Relaxed structures: Ru3Cu

Films of Ru3Cu with (11-20) faces were cut to different thicknesses. Each has the bulk's composition, and bare surfaces. The in-plane lattice was held at the bulk's, and all atoms relaxed.

The (11-20) surface of Ru3Cu (P-6m2), 4.1 Å film, relaxed in PBE (Quantum ESPRESSO):
12
Lattice="8.5597 0 0 0 4.6772 0 0 0 15.7021" pbc="T T F"
Ru 2.096 0.671 6.638
Ru 6.464 0.671 6.638
Cu 4.28 3.947 6.604
Ru 0 4.027 6.618
Ru 0 1.699 7.851
Cu 4.28 1.661 7.851
Ru 2.139 3.034 7.851
Ru 6.421 3.034 7.851
Ru 2.096 0.671 9.064
Ru 6.464 0.671 9.064
Cu 4.28 3.947 9.099
Ru 0 4.027 9.084

The (11-20) surface of Ru3Cu (P-6m2), 5.4 Å film, relaxed in PBE (Quantum ESPRESSO):
16
Lattice="8.5597 0 0 0 4.6772 0 0 0 17.0531" pbc="T T F"
Ru 2.065 0.696 6.605
Ru 6.495 0.696 6.605
Ru 0 3.948 6.616
Cu 4.28 3.972 6.734
Ru 0 1.624 7.836
Cu 4.28 1.621 7.764
Ru 2.107 3.075 7.883
Ru 6.453 3.075 7.883
Ru 2.107 0.737 9.17
Ru 6.453 0.737 9.17
Ru 0 3.963 9.217
Cu 4.28 3.96 9.289
Cu 4.28 1.634 10.319
Ru 0 1.609 10.437
Ru 2.065 3.035 10.448
Ru 6.495 3.035 10.448

The (11-20) surface of Ru3Cu (P-6m2), 6.8 Å film, relaxed in PBE (Quantum ESPRESSO):
20
Lattice="8.5597 0 0 0 4.6772 0 0 0 18.4041" pbc="T T F"
Ru 2.073 0.704 6.619
Ru 6.487 0.704 6.619
Ru 0 3.913 6.58
Cu 4.28 3.973 6.712
Ru 0 1.604 7.84
Ru 2.097 3.08 7.841
Ru 6.462 3.08 7.841
Cu 4.28 1.622 7.856
Ru 2.085 0.796 9.202
Ru 6.475 0.796 9.202
Ru 0 3.893 9.202
Cu 4.28 3.931 9.202
Cu 4.28 1.622 10.548
Ru 0 1.604 10.564
Ru 2.097 3.08 10.563
Ru 6.462 3.08 10.563
Cu 4.28 3.973 11.692
Ru 2.073 0.704 11.786
Ru 6.487 0.704 11.786
Ru 0 3.913 11.824

The (11-20) surface of Ru3Cu (P-6m2), 8.1 Å film, relaxed in PBE (Quantum ESPRESSO):
24
Lattice="8.5597 0 0 0 4.6772 0 0 0 19.7551" pbc="T T F"
Ru 2.057 0.727 6.595
Ru 6.503 0.727 6.595
Ru 0 3.883 6.569
Cu 4.28 4.036 6.813
Ru 0 1.59 7.846
Cu 4.28 1.66 7.851
Ru 2.085 3.084 7.856
Ru 6.474 3.084 7.856
Ru 2.087 0.756 9.171
Ru 6.473 0.756 9.171
Ru 0 3.876 9.187
Cu 4.28 3.883 9.299
Cu 4.28 1.545 10.456
Ru 0 1.537 10.568
Ru 2.087 3.095 10.584
Ru 6.473 3.095 10.584
Ru 2.085 0.745 11.899
Ru 6.474 0.745 11.899
Ru 0 3.929 11.909
Cu 4.28 3.999 11.904
Cu 4.28 1.697 12.942
Ru 0 1.544 13.186
Ru 2.057 3.066 13.16
Ru 6.503 3.066 13.16
